Relaxed structures: La2IrAgZn

One point defect at a time was put into La2IrAgZn: Zn-on-La antisite (3-fold site); Ag-on-Ir antisite. The perfect cell has 30 atoms. Its lattice was held, and the atoms relaxed.

La2IrAgZn (P-1), relaxed in r2SCAN:
{"group": "P-1", "cell": {"a": 4.329, "b": 7.762, "c": 7.824, "alpha": 109.45, "beta": 90.0, "gamma": 90.0}, "sites": [["Ag", "2i", 0.2505, 0.3419, 0.6596], ["Ir", "2i", 0.2514, 0.1305, 0.1083], ["La", "2i", 0.2487, 0.7244, 0.0433], ["La", "2i", 0.2502, 0.87, 0.6493], ["Zn", "2i", 0.2495, 0.4505, 0.3392]]}

La2IrAgZn (P-1), relaxed in PBEsol:
{"group": "P-1", "cell": {"a": 4.297, "b": 7.596, "c": 7.673, "alpha": 109.27, "beta": 90.0, "gamma": 90.0}, "sites": [["Ag", "2i", 0.2504, 0.3393, 0.6594], ["Ir", "2i", 0.2509, 0.1274, 0.1044], ["La", "2i", 0.2489, 0.718, 0.0424], ["La", "2i", 0.2502, 0.8757, 0.6497], ["Zn", "2i", 0.2496, 0.4505, 0.345]]}

A neutral Zn-on-La antisite (3-fold site) in La2IrAgZn (P-1), 30-atom cell, relaxed in r2SCAN:
30
Lattice="7.7616 -4.3292 0.0061 -2.6111 4.3292 7.3755 -7.7616 -8.6585 -0.0061" pbc="T T T"
La -2.399 -7.702 0.263
La 5.434 -3.126 0.288
La -2.177 -3.242 0.395
Ir -6.819 -7.608 0.639
Ir 0.804 -3.22 0.659
Ir 0.734 -7.581 0.818
Zn 2.6 -3.344 2.447
La 0.332 -1.005 2.393
La 0.082 -9.787 2.497
Ag -3.744 -9.739 2.548
Ag -3.42 -5.4 2.534
Ag 4.257 -5.419 2.536
Zn -5.123 -7.449 2.57
La 0.086 -5.469 2.595
Zn -5.166 -3.274 2.577
Zn -5.068 -5.468 4.744
La -2.642 -3.2 4.847
Ag 1.084 -3.217 4.824
La -2.564 -7.715 4.868
Zn -5.265 -1.216 4.902
Zn 2.439 -0.869 4.949
La -2.76 1.147 4.85
Ag -6.932 -3.502 4.991
Ag 0.696 1.368 5.079
Ir -3.318 -5.425 6.59
Ir -3.386 -1.127 6.616
Ir 4.377 -1.031 6.623
Zn -8.416 -5.472 6.825
La -0.31 -5.385 7.064
La -0.343 -1.071 7.093

A neutral Zn-on-La antisite (3-fold site) in La2IrAgZn (P-1), 30-atom cell, relaxed in PBEsol:
30
Lattice="7.5961 -4.297 0.0152 -2.5467 4.297 7.238 -7.5961 -8.5939 -0.0152" pbc="T T T"
La -2.41 -7.653 0.248
La 5.267 -3.094 0.282
La -2.167 -3.21 0.373
Ir -6.655 -7.543 0.59
Ir 0.794 -3.203 0.598
Ir 0.692 -7.521 0.782
La 0.302 -1.002 2.349
Zn 2.535 -3.349 2.437
Ag -3.708 -9.668 2.467
La 0.041 -9.717 2.452
Ag -3.343 -5.353 2.477
La 0.039 -5.419 2.541
Ag 4.218 -5.384 2.499
Zn -5.045 -7.381 2.592
Zn -5.078 -3.24 2.574
Zn -4.962 -5.416 4.66
Ag 1.047 -3.196 4.738
La -2.482 -7.65 4.765
La -2.543 -3.185 4.754
Zn -5.126 -1.215 4.754
Zn 2.411 -0.869 4.842
La -2.668 1.141 4.756
Ag -6.796 -3.464 4.887
Ag 0.686 1.329 4.967
Ir -3.209 -5.393 6.505
Ir -3.297 -1.118 6.522
Ir 4.317 -1.011 6.543
Zn -8.14 -5.417 6.692
La -0.241 -5.325 6.939
La -0.276 -1.088 6.969

A neutral Ag-on-Ir antisite in La2IrAgZn (P-1), 30-atom cell, relaxed in r2SCAN:
30
Lattice="7.7616 -4.3292 0.0061 -2.6111 4.3292 7.3755 -7.7616 -8.6585 -0.0061" pbc="T T T"
La 5.422 -3.467 0.32
La -2.244 -3.218 0.329
La -2.33 -7.389 0.388
Ir -7.042 -7.554 0.736
Ir 0.65 -7.609 0.776
Ir 0.735 -3.238 0.784
Ag -3.466 -9.784 2.415
Zn -5.121 -7.596 2.436
Zn 2.568 -7.569 2.462
Ag 4.154 -5.406 2.51
Zn 2.603 -3.225 2.511
La 0.136 -9.777 2.62
Ag -3.559 -5.377 2.612
La 0.089 -5.385 2.62
La 0.124 -1.065 2.559
La -2.7 -7.709 4.688
La -2.758 -3.109 4.72
Zn 2.545 -1.159 4.842
La -2.667 1.072 4.761
Zn -5.201 -5.432 4.919
Zn 2.489 -5.323 4.898
Ag -6.758 -3.239 4.873
Ag 0.835 -3.215 4.875
Ag 1.004 1.042 4.879
Ir 4.446 -1.088 6.548
Ir -3.364 -1.065 6.574
Ag -3.294 -5.424 6.734
La -8.056 -5.405 7.048
La -0.241 -5.381 7.138
La -0.402 -1.111 7.065

A neutral Ag-on-Ir antisite in La2IrAgZn (P-1), 30-atom cell, relaxed in PBEsol:
30
Lattice="7.5961 -4.297 0.0152 -2.5467 4.297 7.238 -7.5961 -8.5939 -0.0152" pbc="T T T"
La 5.265 -3.45 0.313
La -2.238 -3.188 0.304
La -2.336 -7.334 0.372
Ir -6.899 -7.499 0.677
Ir 0.604 -7.549 0.739
Ir 0.723 -3.214 0.74
Ag -3.37 -9.708 2.382
Zn -5.025 -7.539 2.436
Zn 2.491 -7.514 2.459
Ag 4.088 -5.379 2.485
Zn 2.54 -3.205 2.523
La 0.088 -1.059 2.502
La 0.088 -9.713 2.566
Ag -3.461 -5.328 2.558
La 0.041 -5.338 2.567
La -2.569 -7.631 4.619
La -2.66 -3.097 4.652
Zn 2.536 -1.146 4.701
La -2.541 1.056 4.675
Zn -5.086 -5.394 4.774
Zn 2.458 -5.28 4.771
Ag -6.638 -3.207 4.768
Ag 0.811 -3.183 4.781
Ag 0.968 1.022 4.782
Ir 4.39 -1.087 6.456
Ir -3.27 -1.049 6.482
Ag -3.25 -5.387 6.622
La -7.812 -5.37 6.919
La -0.336 -1.108 6.949
La -0.204 -5.328 7.011
